Relaxed structures: Ti2InN

Films of Ti2InN with (11-20) faces were cut to different thicknesses. Each has the bulk's composition, and bare surfaces. Indices refer to the conventional cell of the ordered crystal (R-3m). The in-plane lattice was held at the bulk's, and all atoms relaxed.

The (11-20) surface of Ti2InN (R-3m), 4.6 Å film, relaxed in r2SCAN:
12
Lattice="7.2546 0.0247 0 -1.3152 5.149 0 0 0 16.0655" pbc="T T F"
In -0.658 2.575 6.347
N 3.627 0.012 6.599
Ti 2.229 1.347 6.614
Ti 3.711 3.827 6.614
In 0 0 8.033
Ti 4.539 1.156 8.033
N 2.97 2.587 8.033
Ti 1.4 4.017 8.033
N 3.627 0.012 9.466
Ti 2.229 1.347 9.452
Ti 3.711 3.827 9.452
In -0.658 2.575 9.718

The (11-20) surface of Ti2InN (R-3m), 4.6 Å film, relaxed in PBEsol:
12
Lattice="7.1521 0.0009 0 -1.3134 5.1422 0 0 0 16.0655" pbc="T T F"
In -0.657 2.571 6.358
N 3.576 0 6.602
Ti 2.184 1.334 6.629
Ti 3.655 3.809 6.629
In 0 0 8.033
Ti 4.464 1.148 8.033
N 2.919 2.572 8.033
Ti 1.374 3.995 8.033
Ti 2.184 1.334 9.436
Ti 3.655 3.809 9.436
N 3.576 0 9.464
In -0.657 2.571 9.708

The (11-20) surface of Ti2InN (R-3m), 4.6 Å film, relaxed in r2SCAN+SOC:
12
Lattice="7.2494 0.0223 0 -1.3159 5.152 0 0 0 16.0655" pbc="T T F"
In -0.658 2.576 6.35
N 3.625 0.011 6.6
Ti 2.227 1.348 6.612
Ti 3.707 3.827 6.612
In 0 0 8.033
Ti 4.536 1.155 8.033
N 2.967 2.587 8.033
Ti 1.398 4.019 8.033
N 3.625 0.011 9.466
Ti 2.227 1.348 9.453
Ti 3.707 3.827 9.453
In -0.658 2.576 9.716

The (11-20) surface of Ti2InN (R-3m), 6.1 Å film, relaxed in r2SCAN:
16
Lattice="7.2546 0.0247 0 -1.3152 5.149 0 0 0 17.5982" pbc="T T F"
In -0.658 2.575 6.359
N 3.627 0.012 6.638
Ti 2.227 1.364 6.578
Ti 3.713 3.809 6.578
In 0 0 7.911
N 2.97 2.587 8.007
Ti 4.495 1.156 8.054
Ti 1.445 4.018 8.054
Ti 2.102 1.443 9.544
Ti 3.837 3.731 9.544
N 3.627 0.012 9.592
In -0.658 2.575 9.687
Ti 4.37 1.235 11.02
N 2.97 2.587 10.96
Ti 1.569 3.939 11.02
In 0 0 11.239

The (11-20) surface of Ti2InN (R-3m), 6.1 Å film, relaxed in PBEsol:
16
Lattice="7.1521 0.0009 0 -1.3134 5.1422 0 0 0 17.5982" pbc="T T F"
In -0.657 2.571 6.366
N 3.576 0 6.639
Ti 2.179 1.338 6.607
Ti 3.66 3.805 6.607
In 0 0 7.925
N 2.919 2.572 8.01
Ti 4.424 1.145 8.061
Ti 1.414 3.998 8.061
Ti 2.071 1.427 9.538
Ti 3.768 3.716 9.538
N 3.576 0 9.588
In -0.657 2.571 9.674
Ti 4.317 1.234 10.991
N 2.919 2.572 10.959
Ti 1.522 3.909 10.991
In 0 0 11.232

The (11-20) surface of Ti2InN (R-3m), 6.1 Å film, relaxed in r2SCAN+SOC:
16
Lattice="7.2494 0.0223 0 -1.3159 5.152 0 0 0 17.5982" pbc="T T F"
In -0.658 2.576 6.362
N 3.625 0.011 6.637
Ti 2.223 1.363 6.579
Ti 3.71 3.811 6.579
In 0 0 7.913
N 2.967 2.587 8.006
Ti 4.491 1.155 8.054
Ti 1.442 4.019 8.054
Ti 2.1 1.443 9.545
Ti 3.833 3.731 9.545
N 3.625 0.011 9.592
In -0.658 2.576 9.686
Ti 4.368 1.235 11.02
N 2.967 2.587 10.961
Ti 1.565 3.939 11.02
In 0 0 11.236

The (11-20) surface of Ti2InN (R-3m), 7.7 Å film, relaxed in r2SCAN:
20
Lattice="7.2546 0.0247 0 -1.3152 5.149 0 0 0 19.1309" pbc="T T F"
In -0.658 2.575 6.28
N 3.627 0.012 6.624
Ti 2.218 1.364 6.592
Ti 3.722 3.81 6.592
In 0 0 7.882
Ti 4.506 1.163 8.022
N 2.97 2.587 8.029
Ti 1.433 4.011 8.022
N 3.627 0.012 9.565
Ti 2.146 1.46 9.565
In -0.658 2.575 9.565
Ti 3.793 3.714 9.565
Ti 4.506 1.163 11.109
N 2.97 2.587 11.102
Ti 1.433 4.011 11.109
In 0 0 11.249
N 3.627 0.012 12.507
Ti 2.218 1.364 12.539
Ti 3.722 3.81 12.539
In -0.658 2.575 12.851

The (11-20) surface of Ti2InN (R-3m), 7.7 Å film, relaxed in PBEsol:
20
Lattice="7.1521 0.0009 0 -1.3134 5.1422 0 0 0 19.1309" pbc="T T F"
In -0.657 2.571 6.299
N 3.576 0 6.632
Ti 2.173 1.346 6.618
Ti 3.666 3.797 6.618
In 0 0 7.907
Ti 4.434 1.15 8.036
N 2.919 2.572 8.034
Ti 1.405 3.993 8.036
N 3.576 0 9.565
Ti 2.109 1.45 9.565
In -0.657 2.571 9.565
Ti 3.73 3.694 9.565
Ti 4.434 1.15 11.095
N 2.919 2.572 11.097
Ti 1.405 3.993 11.095
In 0 0 11.224
N 3.576 0 12.499
Ti 2.173 1.346 12.513
Ti 3.666 3.797 12.513
In -0.657 2.571 12.832

The (11-20) surface of Ti2InN (R-3m), 7.7 Å film, relaxed in r2SCAN+SOC:
20
Lattice="7.2494 0.0223 0 -1.3159 5.152 0 0 0 19.1309" pbc="T T F"
In -0.658 2.576 6.284
N 3.625 0.011 6.624
Ti 2.215 1.364 6.591
Ti 3.718 3.81 6.591
In 0 0 7.882
Ti 4.503 1.162 8.022
N 2.967 2.587 8.029
Ti 1.431 4.012 8.022
N 3.625 0.011 9.565
Ti 2.144 1.46 9.565
In -0.658 2.576 9.565
Ti 3.79 3.715 9.565
Ti 4.503 1.162 11.109
N 2.967 2.587 11.102
Ti 1.431 4.012 11.109
In 0 0 11.249
N 3.625 0.011 12.507
Ti 2.215 1.364 12.54
Ti 3.718 3.81 12.54
In -0.658 2.576 12.847

The (11-20) surface of Ti2InN (R-3m), 9.2 Å film, relaxed in r2SCAN:
24
Lattice="7.2546 0.0247 0 -1.3152 5.149 0 0 0 20.6636" pbc="T T F"
In -0.658 2.575 6.273
N 3.627 0.012 6.648
Ti 2.222 1.363 6.61
Ti 3.718 3.811 6.61
In 0 0 7.824
Ti 4.517 1.161 8.041
N 2.97 2.587 8.032
Ti 1.423 4.012 8.041
Ti 2.124 1.457 9.543
Ti 3.816 3.717 9.543
N 3.627 0.012 9.588
In -0.658 2.575 9.552
In 0 0 11.111
Ti 4.473 1.143 11.12
N 2.97 2.587 11.075
Ti 1.466 4.031 11.12
N 3.627 0.012 12.632
Ti 2.08 1.438 12.623
Ti 3.859 3.736 12.623
In -0.658 2.575 12.84
N 2.97 2.587 14.015
Ti 4.375 1.236 14.053
Ti 1.564 3.938 14.053
In 0 0 14.391

The (11-20) surface of Ti2InN (R-3m), 9.2 Å film, relaxed in PBEsol:
24
Lattice="7.1521 0.0009 0 -1.3134 5.1422 0 0 0 20.6636" pbc="T T F"
In -0.657 2.571 6.303
Ti 2.179 1.348 6.637
Ti 3.66 3.795 6.637
N 3.576 0 6.66
In 0 0 7.859
N 2.919 2.572 8.043
Ti 4.444 1.15 8.056
Ti 1.394 3.993 8.056
Ti 2.09 1.445 9.548
Ti 3.748 3.698 9.548
N 3.576 0 9.589
In -0.657 2.571 9.563
In 0 0 11.101
Ti 4.405 1.127 11.115
N 2.919 2.572 11.075
Ti 1.434 4.016 11.115
N 3.576 0 12.621
Ti 2.051 1.422 12.608
Ti 3.787 3.721 12.608
In -0.657 2.571 12.805
Ti 4.317 1.224 14.026
N 2.919 2.572 14.004
Ti 1.522 3.919 14.026
In 0 0 14.361

The (11-20) surface of Ti2InN (R-3m), 9.2 Å film, relaxed in r2SCAN+SOC:
24
Lattice="7.2494 0.0223 0 -1.3159 5.152 0 0 0 20.6636" pbc="T T F"
In -0.658 2.576 6.276
N 3.625 0.011 6.646
Ti 2.22 1.363 6.609
Ti 3.714 3.811 6.609
In 0 0 7.825
Ti 4.513 1.16 8.04
N 2.967 2.587 8.031
Ti 1.421 4.014 8.04
Ti 2.122 1.457 9.544
Ti 3.811 3.717 9.544
N 3.625 0.011 9.588
In -0.658 2.576 9.553
In 0 0 11.11
Ti 4.469 1.141 11.12
N 2.967 2.587 11.076
Ti 1.464 4.033 11.12
N 3.625 0.011 12.632
Ti 2.079 1.438 12.624
Ti 3.855 3.736 12.624
In -0.658 2.576 12.838
N 2.967 2.587 14.017
Ti 4.372 1.235 14.055
Ti 1.562 3.939 14.055
In 0 0 14.387
